Relaxed structures: TaNbC

In TaNbC, every C atom was replaced by Si or Ge. Each began in the structure of TaNbC, and the atoms and the lattice relaxed within its symmetry.

TaNbSi (P3m1), relaxed in LDA (VASP):
{"group": "P3m1", "cell": {"a": 3.303, "c": 5.368}, "sites": [["Nb", "1c", "2/3", "1/3", 0.691], ["Si", "1a", 0, 0, 0.9991], ["Ta", "1b", "1/3", "2/3", 0.31]]}
